Relaxed structures: CdMnTe2

In CdMnTe2, every Mn atom was replaced by Fe or Co. Each began in the structure of CdMnTe2, and the atoms and the lattice relaxed within its symmetry.

CdCoTe2 (P-4m2), held on the lattice of CdMnTe2, spin-polarized, relaxed in PBE (VASP):
{"group": "P-4m2", "cell": {"a": 4.56, "c": 6.43}, "sites": [["Cd", "1a", 0, 0, 0], ["Co", "1c", 0.5, 0.5, 0.5], ["Te", "2g", 0, 0.5, 0.286]]}
